Relaxed structures: Rb2PdI6

Films of Rb2PdI6 with (111) faces were cut to different thicknesses. Each has the bulk's composition, and bare surfaces. The in-plane lattice was held at the bulk's, and all atoms relaxed.

Rb2PdI6 (Fm-3m), relaxed in r2SCAN (our DFT code):
{"group": "Fm-3m", "cell": {"a": 11.326}, "sites": [["I", "24e", 0, 0, 0.2389], ["Pd", "4a", 0, 0, 0], ["Rb", "8c", 0.25, 0.25, 0.25]]}

Rb2PdI6 (Fm-3m), relaxed in BLYP (our DFT code):
{"group": "Fm-3m", "cell": {"a": 11.94}, "sites": [["I", "24e", 0, 0, 0.233], ["Pd", "4a", 0, 0, 0], ["Rb", "8c", 0.25, 0.25, 0.25]]}

Rb2PdI6 (Fm-3m), relaxed in rev-vdW-DF2 (CP2K):
{"group": "Fm-3m", "cell": {"a": 11.263}, "sites": [["I", "24e", 0, 0, 0.2437], ["Pd", "4a", 0, 0, 0], ["Rb", "8c", 0.25, 0.25, 0.25]]}

The (111) surface of Rb2PdI6 (Fm-3m), 6.4 Å film, relaxed in r2SCAN (our DFT code):
9
Lattice="8.0108 0 0 -4.0054 6.9375 0 0 0 16.1877" pbc="T T F"
I 4.005 0.108 6.517
I 2.096 3.415 6.517
I 5.915 3.415 6.517
Rb 0 0 6.792
Pd 4.005 2.313 8.094
Rb 0 4.625 9.396
I 2.096 1.21 9.671
I 5.915 1.21 9.671
I 4.005 4.517 9.671

The (111) surface of Rb2PdI6 (Fm-3m), 6.4 Å film, relaxed in PBEsol (VASP):
9
Lattice="7.8101 0 0 -3.9051 6.7638 0 0 0 16.1877" pbc="T T F"
I 3.905 0.076 6.536
I 2.019 3.344 6.536
I 5.791 3.344 6.536
Rb 0 0 6.786
Pd 3.905 2.255 8.094
Rb 0 4.509 9.402
I 2.019 1.166 9.651
I 5.791 1.166 9.651
I 3.905 4.433 9.651

The (111) surface of Rb2PdI6 (Fm-3m), 6.4 Å film, relaxed in BLYP (our DFT code):
9
Lattice="8.439 0 0 -4.2195 7.3084 0 0 0 16.1877" pbc="T T F"
I 4.219 0.171 6.469
I 2.258 3.569 6.469
I 6.181 3.569 6.469
Rb 0 0 6.872
Pd 4.219 2.436 8.094
Rb 0 4.872 9.316
I 2.258 1.303 9.718
I 6.181 1.303 9.718
I 4.219 4.701 9.718

The (111) surface of Rb2PdI6 (Fm-3m), 6.4 Å film, relaxed in rev-vdW-DF2 (CP2K):
9
Lattice="7.9643 0 0 -3.9821 6.8972 0 0 0 16.1877" pbc="T T F"
I 3.982 0.067 6.487
I 2.049 3.415 6.487
I 5.915 3.415 6.487
Rb 0 0 6.79
Pd 3.982 2.299 8.094
Rb 0 4.598 9.398
I 2.049 1.183 9.701
I 5.915 1.183 9.701
I 3.982 4.531 9.701

The (111) surface of Rb2PdI6 (Fm-3m), 12.8 Å film, relaxed in r2SCAN (our DFT code):
18
Lattice="8.0108 0 0 -4.0054 6.9375 0 0 0 22.5632" pbc="T T F"
I 4.005 0.092 6.45
I 2.082 3.423 6.45
I 5.929 3.423 6.45
Rb 0 0 6.699
Pd 4.005 2.313 7.993
I 2.106 1.216 9.589
I 5.905 1.216 9.589
I 4.005 4.506 9.589
Rb 0 4.625 9.597
Rb 4.005 2.313 12.966
I 0 2.431 12.974
I -1.9 5.722 12.974
I 1.9 5.722 12.974
Pd 0 4.625 14.57
Rb 0 0 15.865
I -1.923 3.515 16.114
I 1.923 3.515 16.114
I 0 6.846 16.114

The (111) surface of Rb2PdI6 (Fm-3m), 12.8 Å film, relaxed in PBEsol (VASP):
18
Lattice="7.8101 0 0 -3.9051 6.7638 0 0 0 22.5632" pbc="T T F"
I 3.905 0.059 6.539
I 2.003 3.353 6.539
I 5.807 3.353 6.539
Rb 0 0 6.765
Pd 3.905 2.255 8.062
I 2.031 1.172 9.644
I 5.78 1.172 9.644
I 3.905 4.419 9.644
Rb 0 4.509 9.635
I 0 2.345 12.919
Rb 3.905 2.255 12.929
I -1.875 5.591 12.919
I 1.875 5.591 12.919
Pd 0 4.509 14.501
Rb 0 0 15.798
I -1.902 3.411 16.024
I 1.902 3.411 16.024
I 0 6.705 16.024

The (111) surface of Rb2PdI6 (Fm-3m), 12.8 Å film, relaxed in BLYP (our DFT code):
18
Lattice="8.439 0 0 -4.2195 7.3084 0 0 0 22.5632" pbc="T T F"
I 4.219 0.158 6.22
I 2.246 3.575 6.22
I 6.193 3.575 6.22
Rb 0 0 6.578
Pd 4.219 2.436 7.812
I 2.263 1.307 9.449
I 6.176 1.307 9.449
I 4.219 4.695 9.449
Rb 0 4.872 9.423
Rb 4.219 2.436 13.14
I 0 2.614 13.115
I -1.956 6.002 13.115
I 1.956 6.002 13.115
Pd 0 4.872 14.751
Rb 0 0 15.985
I -1.973 3.733 16.343
I 1.973 3.733 16.343
I 0 7.151 16.343

The (111) surface of Rb2PdI6 (Fm-3m), 12.8 Å film, relaxed in rev-vdW-DF2 (CP2K):
18
Lattice="7.9643 0 0 -3.9821 6.8972 0 0 0 22.5632" pbc="T T F"
I 3.982 0.047 6.426
I 2.032 3.425 6.426
I 5.932 3.425 6.426
Rb 0 0 6.697
Pd 3.982 2.299 7.99
I 2.064 1.192 9.618
I 5.9 1.192 9.618
I 3.982 4.514 9.618
Rb 0 4.598 9.594
I 0 2.383 12.945
I -1.918 5.706 12.945
I 1.918 5.706 12.945
Rb 3.982 2.299 12.969
Pd 0 4.598 14.573
Rb 0 0 15.867
I -1.95 3.472 16.137
I 1.95 3.472 16.137
I 0 6.85 16.137

The (111) surface of Rb2PdI6 (Fm-3m), 19.1 Å film, relaxed in r2SCAN (our DFT code):
27
Lattice="8.0108 0 0 -4.0054 6.9375 0 0 0 28.9387" pbc="T T F"
I 4.005 0.091 6.37
I 2.082 3.423 6.37
I 5.929 3.423 6.37
Rb 0 0 6.617
Pd 4.005 2.313 7.912
I 2.105 1.216 9.508
I 5.905 1.216 9.508
I 4.005 4.506 9.508
Rb 0 4.625 9.531
Rb 4.005 2.313 12.855
I 0 2.417 12.906
I -1.912 5.729 12.906
I 1.912 5.729 12.906
Pd 0 4.625 14.469
I -1.912 3.521 16.033
I 1.912 3.521 16.033
I 0 6.833 16.033
Rb 0 0 16.083
I 1.9 1.097 19.431
I 6.111 1.097 19.431
Rb 0 4.625 19.407
I 4.005 4.744 19.431
Pd 0 0 21.026
Rb 4.005 2.313 22.322
I 0 2.221 22.569
I -2.082 5.827 22.569
I 2.082 5.827 22.569

The (111) surface of Rb2PdI6 (Fm-3m), 19.1 Å film, relaxed in PBEsol (VASP):
27
Lattice="7.8101 0 0 -3.9051 6.7638 0 0 0 28.9387" pbc="T T F"
I 3.905 0.058 6.523
I 2.002 3.353 6.523
I 5.808 3.353 6.523
Rb 0 0 6.748
Pd 3.905 2.255 8.045
I 2.031 1.172 9.627
I 5.78 1.172 9.627
I 3.905 4.419 9.627
Rb 0 4.509 9.634
I 0 2.328 12.921
Rb 3.905 2.255 12.885
I -1.889 5.6 12.921
I 1.889 5.6 12.921
Pd 0 4.509 14.469
I -1.889 3.419 16.018
I 1.889 3.419 16.018
I 0 6.69 16.018
Rb 0 0 16.053
I 1.875 1.082 19.312
I 5.936 1.082 19.312
Rb 0 4.509 19.305
I 3.905 4.599 19.312
Pd 0 0 20.893
Rb 3.905 2.255 22.191
I 0 2.197 22.415
I -2.002 5.665 22.415
I 2.002 5.665 22.415

The (111) surface of Rb2PdI6 (Fm-3m), 19.1 Å film, relaxed in BLYP (our DFT code):
27
Lattice="8.439 0 0 -4.2195 7.3084 0 0 0 28.9387" pbc="T T F"
I 4.219 0.157 5.968
I 2.246 3.576 5.968
I 6.193 3.576 5.968
Rb 0 0 6.322
Pd 4.219 2.436 7.558
I 2.263 1.307 9.195
I 6.176 1.307 9.195
I 4.219 4.695 9.195
Rb 0 4.872 9.211
Rb 4.219 2.436 12.798
I 0 2.602 12.863
I -1.966 6.007 12.863
I 1.966 6.007 12.863
Pd 0 4.872 14.469
Rb 0 0 16.141
I -1.966 3.737 16.076
I 1.966 3.737 16.076
I 0 7.142 16.076
I 1.957 1.13 19.744
I 6.482 1.13 19.744
Rb 0 4.872 19.728
I 4.219 5.049 19.744
Pd 0 0 21.381
Rb 4.219 2.436 22.617
I 0 2.279 22.971
I -2.246 6.169 22.971
I 2.246 6.169 22.971

The (111) surface of Rb2PdI6 (Fm-3m), 19.1 Å film, relaxed in rev-vdW-DF2 (CP2K):
27
Lattice="7.9643 0 0 -3.9821 6.8972 0 0 0 28.9387" pbc="T T F"
I 3.982 0.046 6.352
I 2.031 3.425 6.352
I 5.933 3.425 6.352
Rb 0 0 6.62
Pd 3.982 2.299 7.915
I 2.064 1.191 9.543
I 5.901 1.191 9.543
I 3.982 4.514 9.543
Rb 0 4.598 9.537
Rb 3.982 2.299 12.857
I 0 2.364 12.883
I -1.935 5.715 12.883
I 1.935 5.715 12.883
Pd 0 4.598 14.469
Rb 0 0 16.081
I -1.935 3.481 16.055
I 1.935 3.481 16.055
I 0 6.833 16.055
I 1.918 1.108 19.396
I 6.046 1.108 19.396
Rb 0 4.598 19.402
I 3.982 4.682 19.396
Pd 0 0 21.024
Rb 3.982 2.299 22.319
I 0 2.253 22.587
I -2.031 5.771 22.587
I 2.031 5.771 22.587
